Relaxed structures: HfZrCl8

In HfZrCl8, one Cl atom in 24 (site 4 of 4) was replaced by S or Te. All runs used one cell of 30 atoms, in which the atoms and the lattice relaxed.

HfZrCl8 (P1), relaxed in PBE+D3(BJ) (VASP):
30
Lattice="-1.9441 7.3946 5.8797 -6.3177 -7.3946 0.0389 4.3743 -7.3952 5.8419" pbc="T T T"
Hf -3.645 -4.909 1.489
Cl -2.496 -6.389 2.841
Cl -2.496 1.005 2.84
Cl 0.74 -4.508 2.943
Cl -2.671 -2.905 2.915
Cl -5.578 -4.508 2.981
Cl 0.519 -0.996 3.039
Zr -4.617 -2.469 4.43
Zr 1.701 -2.47 4.391
Cl 2.884 -8.391 5.744
Cl -3.434 -8.391 5.782
Cl 2.663 -4.508 5.839
Cl -3.434 -0.996 5.782
Cl -0.244 -10.299 5.906
Cl -3.655 -4.508 5.878
Cl -6.562 -2.904 5.944
Cl -0.244 -2.905 5.906
Cl -3.655 2.887 5.877
Cl -0.42 -6.389 5.979
Cl -6.738 1.006 6.017
Cl -0.42 1.006 5.979
Hf 0.729 -4.909 7.331
Hf -5.589 -4.909 7.369
Cl -4.44 -6.39 8.721
Cl -1.204 -4.508 8.823
Cl -4.615 -2.905 8.795
Cl 1.703 -2.905 8.757
Cl -1.424 -8.391 8.919
Cl -1.425 -0.997 8.919
Zr -0.242 -2.47 10.271

S substituting for Cl (site 4 of 4) in HfZrCl8 (P1), 1 in 24, spin-polarized, relaxed in PBE+D3(BJ) (VASP):
30
Lattice="-1.9968 7.3537 5.8881 -6.3133 -7.3202 0.0559 4.4016 -7.3609 5.8273" pbc="T T T"
Hf -3.574 -4.813 1.506
Cl -2.463 -6.38 2.82
Cl 0.758 -4.497 2.936
Cl -2.675 -2.831 2.918
Cl -2.531 0.986 2.857
Cl 0.533 -0.988 3.005
Cl -5.521 -4.53 3.059
Zr -4.658 -2.454 4.444
Zr 1.696 -2.45 4.389
Cl -3.459 -8.29 5.804
Cl 2.775 -8.334 5.825
Cl 2.654 -4.489 5.839
Cl -3.474 -0.953 5.766
S -0.274 -10.281 5.888
Cl -3.656 -4.439 5.938
Cl -0.253 -2.89 5.894
Cl -6.828 1.216 5.936
Cl -3.633 2.876 5.898
Cl -0.426 -6.364 5.982
Cl -6.587 -2.843 5.976
Cl -0.421 1 5.969
Hf 0.728 -4.884 7.339
Hf -5.605 -4.855 7.407
Cl -4.47 -6.346 8.757
Cl -1.225 -4.501 8.824
Cl -4.645 -2.855 8.844
Cl 1.708 -2.911 8.758
Cl -1.433 -8.369 8.879
Cl -1.392 -0.979 8.854
Zr -0.277 -2.463 10.258

Te substituting for Cl (site 4 of 4) in HfZrCl8 (P1), 1 in 24, spin-polarized, relaxed in PBE+D3(BJ) (VASP):
30
Lattice="-2.0341 7.3429 5.8914 -6.3937 -7.3279 0.0915 4.4669 -7.4036 5.8928" pbc="T T T"
Hf -3.603 -4.893 1.554
Cl -2.596 0.94 2.822
Cl -2.424 -6.386 2.9
Cl 0.758 -4.527 2.939
Cl -2.71 -2.879 2.984
Cl 0.448 -1.033 3.026
Cl -5.517 -4.627 3.162
Zr 1.615 -2.479 4.416
Zr -4.676 -2.51 4.511
Cl 2.936 -8.341 5.847
Cl 2.619 -4.54 5.839
Cl -3.502 -0.983 5.814
Cl -3.68 -8.285 5.877
Cl -0.294 -2.966 5.941
Cl -3.737 2.892 5.924
Te -0.523 -10.112 5.969
Cl -0.453 -6.421 6.046
Cl -6.639 -2.876 6.02
Cl -6.843 1.045 6.043
Cl -0.408 0.997 6.001
Cl -3.701 -4.45 6.054
Hf 0.734 -4.949 7.395
Hf -5.685 -4.862 7.482
Cl -4.512 -6.312 8.849
Cl 1.793 -3.013 8.785
Cl -1.233 -0.977 8.827
Cl -1.189 -4.522 8.897
Cl -4.804 -2.831 8.926
Cl -1.413 -8.475 9.008
Zr -0.174 -2.454 10.28
